Relaxed structures: Zr5Bi3As

One point defect at a time was put into Zr5Bi3As: As vacancy; Zr vacancy (8-fold site). The perfect cell has 36 atoms. Its lattice was held, and the atoms relaxed.

A neutral As vacancy in Zr5Bi3As (P63/mcm), 36-atom cell, relaxed in PBE (VASP):
{"group": "P-31m", "cell": {"a": 8.809, "c": 12.171}, "sites": [["As", "1b", 0, 0, 0.5], ["As", "2e", 0, 0, 0.2333], ["Bi", "6k", 0, 0.3942, 0.875], ["Bi", "6k", 0, 0.3961, 0.3744], ["Zr", "2c", "1/3", "2/3", 0], ["Zr", "2d", "1/3", "2/3", 0.5], ["Zr", "4h", "1/3", "2/3", 0.2492], ["Zr", "6k", 0, 0.2516, 0.6299], ["Zr", "6k", 0, 0.252, 0.1108]]}

A neutral Zr vacancy (8-fold site) in Zr5Bi3As (P63/mcm), 36-atom cell, relaxed in PBE (VASP):
{"group": "P312", "cell": {"a": 8.809, "c": 12.171}, "sites": [["As", "1a", 0, 0, 0], ["As", "1b", 0, 0, 0.5], ["As", "2g", 0, 0, 0.2531], ["Bi", "6l", 0.0151, 0.4067, 0.88], ["Bi", "6l", 0.3976, 0.0022, 0.3745], ["Zr", "1d", "1/3", "2/3", 0.5], ["Zr", "1e", "2/3", "1/3", 0], ["Zr", "1f", "2/3", "1/3", 0.5], ["Zr", "2h", "1/3", "2/3", 0.2536], ["Zr", "2i", "2/3", "1/3", 0.2462], ["Zr", "6l", 0.0016, 0.2591, 0.6242], ["Zr", "6l", 0.2598, 0.0123, 0.1286]]}
